Relaxed structures: CdSnS2

A uniaxial stress strained CdSnS2 along [1-100]. Positive strain is tensile. Indices refer to the conventional cell of the ordered crystal (R3m). The atoms and the rest of the lattice relaxed, so that the only stress is the imposed one.

CdSnS2 (R3m), relaxed in PBE+D3(BJ) (VASP):
{"group": "R3m", "cell": {"a": 4.063, "c": 22.549}, "sites": [["Cd", "3a", 0, 0, 0.873], ["S", "3a", 0, 0, 0.1748], ["S", "3a", 0, 0, 0.3909], ["Sn", "3a", 0, 0, 0.0036]]}

CdSnS2 (R3m), relaxed in r2SCAN+rVV10 (VASP):
{"group": "R3m", "cell": {"a": 4.044, "c": 22.945}, "sites": [["Cd", "3a", 0, 0, 0.8738], ["S", "3a", 0, 0, 0.1761], ["S", "3a", 0, 0, 0.3895], ["Sn", "3a", 0, 0, 0.0029]]}

CdSnS2 (R3m), relaxed in LDA (CP2K):
{"group": "R3m", "cell": {"a": 3.992, "c": 22.023}, "sites": [["Cd", "3a", 0, 0, 0.8741], ["S", "3a", 0, 0, 0.1716], ["S", "3a", 0, 0, 0.3927], ["Sn", "3a", 0, 0, 0.0039]]}

CdSnS2 (R3m), -1.5% uniaxial strain along [1-100], relaxed in PBE+D3(BJ) (VASP):
{"group": "Cm", "cell": {"a": 6.932, "b": 4.091, "c": 7.911, "beta": 107.46}, "sites": [["Cd", "2a", 0.1304, 0, 0.3795], ["S", "2a", 0.1051, 0.5, 0.8272], ["S", "2a", 0.3264, 0.5, 0.4767], ["Sn", "2a", 0.4958, 0.5, 0.9897]]}

CdSnS2 (R3m), -1.5% uniaxial strain along [1-100], relaxed in r2SCAN+rVV10 (VASP):
{"group": "Cm", "cell": {"a": 6.897, "b": 4.076, "c": 8.031, "beta": 107.18}, "sites": [["Cd", "2a", 0.37, 0.5, 0.6227], ["S", "2a", 0.1748, 0, 0.5271], ["S", "2a", 0.3938, 0, 0.1688], ["Sn", "2a", 0.0037, 0, 0.0083]]}

CdSnS2 (R3m), -1.5% uniaxial strain along [1-100], relaxed in LDA (CP2K):
{"group": "Cm", "cell": {"a": 6.811, "b": 4.017, "c": 7.737, "beta": 107.6}, "sites": [["Cd", "2a", 0.1289, 0, 0.3764], ["S", "2a", 0.1034, 0.5, 0.8217], ["S", "2a", 0.3295, 0.5, 0.4861], ["Sn", "2a", 0.4959, 0.5, 0.9889]]}

CdSnS2 (R3m), -0.75% uniaxial strain along [1-100], relaxed in PBE+D3(BJ) (VASP):
{"group": "Cm", "cell": {"a": 6.985, "b": 4.078, "c": 7.893, "beta": 107.39}, "sites": [["Cd", "2a", 0.3713, 0.5, 0.6197], ["S", "2a", 0.1742, 0, 0.5239], ["S", "2a", 0.3929, 0, 0.1727], ["Sn", "2a", 0.004, 0, 0.0106]]}

CdSnS2 (R3m), -0.75% uniaxial strain along [1-100], relaxed in r2SCAN+rVV10 (VASP):
{"group": "Cm", "cell": {"a": 6.95, "b": 4.06, "c": 8.014, "beta": 107.06}, "sites": [["Cd", "2a", 0.3718, 0.5, 0.622], ["S", "2a", 0.1753, 0, 0.5277], ["S", "2a", 0.3917, 0, 0.1687], ["Sn", "2a", 0.0035, 0, 0.0085]]}

CdSnS2 (R3m), -0.75% uniaxial strain along [1-100], relaxed in LDA (CP2K):
{"group": "Cm", "cell": {"a": 6.863, "b": 4.004, "c": 7.716, "beta": 107.5}, "sites": [["Cd", "2a", 0.1274, 0, 0.3771], ["S", "2a", 0.1054, 0.5, 0.8218], ["S", "2a", 0.329, 0.5, 0.4857], ["Sn", "2a", 0.4959, 0.5, 0.9886]]}

CdSnS2 (R3m), +0.75% uniaxial strain along [1-100], relaxed in PBE+D3(BJ) (VASP):
{"group": "Cm", "cell": {"a": 7.091, "b": 4.051, "c": 7.855, "beta": 107.31}, "sites": [["Cd", "2a", 0.3745, 0.5, 0.6181], ["S", "2a", 0.1754, 0, 0.5251], ["S", "2a", 0.3891, 0, 0.1725], ["Sn", "2a", 0.0033, 0, 0.0112]]}

CdSnS2 (R3m), +0.75% uniaxial strain along [1-100], relaxed in r2SCAN+rVV10 (VASP):
{"group": "Cm", "cell": {"a": 7.055, "b": 4.031, "c": 7.98, "beta": 106.93}, "sites": [["Cd", "2a", 0.3753, 0.5, 0.6206], ["S", "2a", 0.1767, 0, 0.529], ["S", "2a", 0.3878, 0, 0.1685], ["Sn", "2a", 0.0025, 0, 0.0089]]}

CdSnS2 (R3m), +0.75% uniaxial strain along [1-100], relaxed in LDA (CP2K):
{"group": "Cm", "cell": {"a": 6.966, "b": 3.981, "c": 7.672, "beta": 107.39}, "sites": [["Cd", "2a", 0.3754, 0.5, 0.6214], ["S", "2a", 0.1721, 0, 0.5152], ["S", "2a", 0.391, 0, 0.1781], ["Sn", "2a", 0.0038, 0, 0.0122]]}

CdSnS2 (R3m), +1.5% uniaxial strain along [1-100], relaxed in PBE+D3(BJ) (VASP):
{"group": "Cm", "cell": {"a": 7.143, "b": 4.038, "c": 7.833, "beta": 107.28}, "sites": [["Cd", "2a", 0.3759, 0.5, 0.6172], ["S", "2a", 0.1759, 0, 0.5257], ["S", "2a", 0.3874, 0, 0.1724], ["Sn", "2a", 0.0031, 0, 0.0116]]}

CdSnS2 (R3m), +1.5% uniaxial strain along [1-100], relaxed in r2SCAN+rVV10 (VASP):
{"group": "Cm", "cell": {"a": 7.107, "b": 4.016, "c": 7.96, "beta": 106.86}, "sites": [["Cd", "2a", 0.377, 0.5, 0.6198], ["S", "2a", 0.1774, 0, 0.5296], ["S", "2a", 0.3859, 0, 0.1684], ["Sn", "2a", 0.0019, 0, 0.0092]]}

CdSnS2 (R3m), +1.5% uniaxial strain along [1-100], relaxed in LDA (CP2K):
{"group": "Cm", "cell": {"a": 7.018, "b": 3.97, "c": 7.648, "beta": 107.36}, "sites": [["Cd", "2a", 0.3767, 0.5, 0.6206], ["S", "2a", 0.1725, 0, 0.5156], ["S", "2a", 0.3894, 0, 0.178], ["Sn", "2a", 0.0037, 0, 0.0127]]}

CdSnS2 (R3m), +1.5% uniaxial strain along [1-100], other dimensions held, relaxed in PBE+D3(BJ) (VASP):
{"group": "Cm", "cell": {"a": 7.143, "b": 4.063, "c": 7.884, "beta": 107.58}, "sites": [["Cd", "2a", 0.1247, 0, 0.3834], ["S", "2a", 0.1119, 0.5, 0.8289], ["S", "2a", 0.3235, 0.5, 0.472], ["Sn", "2a", 0.4976, 0.5, 0.9887]]}

CdSnS2 (R3m), +1.5% uniaxial strain along [1-100], other dimensions held, relaxed in r2SCAN+rVV10 (VASP):
{"group": "Cm", "cell": {"a": 7.107, "b": 4.043, "c": 8.01, "beta": 107.2}, "sites": [["Cd", "2a", 0.376, 0.5, 0.6189], ["S", "2a", 0.1777, 0, 0.5319], ["S", "2a", 0.387, 0, 0.1671], ["Sn", "2a", 0.0016, 0, 0.0089]]}

CdSnS2 (R3m), +1.5% uniaxial strain along [1-100], other dimensions held, relaxed in LDA (CP2K):
{"group": "Cm", "cell": {"a": 7.018, "b": 3.992, "c": 7.704, "beta": 107.68}, "sites": [["Cd", "2a", 0.3762, 0.5, 0.6203], ["S", "2a", 0.173, 0, 0.5179], ["S", "2a", 0.3902, 0, 0.1765], ["Sn", "2a", 0.0029, 0, 0.0122]]}
